Cubic Cr12Co3Ru from first principles

Cr12Co3Ru was built from Cr3Ir (Pm-3n) by replacing Ir by Ru, then replacing 75% of the Ru by Co in an ordered pattern.

Method
Structure relaxed by r2SCAN in the program VASP. Relaxed separately: PBEsol (GPAW) and the machine-learned potential SevenNet-0.

Computing times, on virtual CPUs of a shared Intel Xeon server
Method | k-points | One run
r2SCAN (VASP) | 7×7×7 | not given
r2SCAN (GPAW) | 7×7×7 | 11 min on 8 CPUs
PBEsol (GPAW) | 7×7×7 | 6.4 min on 8 CPUs
SevenNet-0 | n/a | under 1 s on 1 CPU
One run is the wall time to compute the 16-atom cell from scratch, at fixed geometry with those k-points, plus any analysis of its bands, orbitals and charges, which differs between methods.

r2SCAN tends to overstate a metal's moments. Bulk Cr12Co3Ru was computed with parallel spins. At its relaxed geometry under PBEsol, one antiparallel start ends about 20 meV per magnetic atom higher, and no other order was tried. That test may not hold for r2SCAN, which finds much larger moments.

Structure
The crystal is cubic (Fm-3). Its primitive cell in extended XYZ format, in Å:
16
Lattice="4.4932 0 4.4932 0 4.4932 4.4932 -4.4932 0 4.4932" pbc="T T T"
Cr 1.093 0.035 2.247
Cr 1.093 4.458 11.233
Cr -1.093 0.035 6.74
Cr -1.093 4.458 6.74
Cr 2.247 3.4 9.021
Cr -2.247 3.4 8.951
Cr -2.247 1.093 4.528
Cr 2.247 1.093 4.458
Cr 0.035 2.247 3.4
Cr -0.035 2.247 7.894
Cr 0.035 2.247 10.079
Cr -0.035 2.247 5.586
Co 0 0 0
Co 0 0 4.493
Co -2.247 2.247 6.74
Ru 2.247 2.247 6.74

Properties
Property | r2SCAN | PBEsol | SevenNet-0
Formation energy (eV/atom) | 0.299 | n/a | −0.075
Spin moment per atom (μB) | 0.51 | 0.26 | n/a
Volume per atom (Å³) | 11.34 | 11.22 | 11.73
Bulk modulus (GPa) | n/a | n/a | 238

It has no band gap in r2SCAN, and the states at the Fermi level are mainly Cr d.

Stability
At 0 K, SevenNet-0 finds no imaginary vibration at the zone centre. In r2SCAN it is unstable against its elements.